Y3Pt4 (R-3)

This crystal was built from Y3Pd4 (R-3) by replacing Pd by Pt.

Method
We optimised the atoms and lattice with plane-wave r2SCAN in our DFT code, keeping the symmetry. For comparison we relaxed it with PBEsol (our DFT code) and the machine-learned potential PET-OMat-S.

Computing times, on virtual CPUs of a shared Intel Xeon (Granite Rapids) server
Method | k-points | One run
r2SCAN (our DFT code) | 6×6×6 | 4.3 min on 2 CPUs
r2SCAN (VASP) | 6×6×6 | not given
PBEsol (our DFT code) | 6×6×6 | 3.4 min on 1 CPU
PET-OMat-S | n/a | under 1 s on 1 CPU
One run is the wall time to compute the 14-atom cell from scratch, at fixed geometry with those k-points, plus any analysis of its bands, orbitals and charges, which differs between methods.

The density of states is a broadened average over interpolated bands, and can be 20% or more from the value at the Fermi level itself.

Properties
Property | Method and value
Formation energy (eV/atom) | r2SCAN gives −1.313, PBEsol gives −1.171, PET-OMat-S gives −1.212
Volume per atom (Å³) | r2SCAN gives 20.50, PBEsol gives 19.92, PET-OMat-S gives 20.77
Bulk modulus (GPa) | PET-OMat-S gives 111
Density of states within 0.4 eV of E_F (states/eV per atom) | r2SCAN gives 0.39, PBEsol gives 0.42

It has no band gap in r2SCAN.

Stability
At 0 K, PET-OMat-S finds no imaginary vibration at the zone centre.

Structure
The crystal is trigonal, R-3 (No. 148, hexagonal axes), with a = 13.201 Å, c = 5.706 Å. Its sites are Y 18f (0.1672, 0.2094, 0.239); Pt 3a (0, 0, 0), 3b (0, 0, 1/2), 18f (0.2738, 0.0539, 0.279).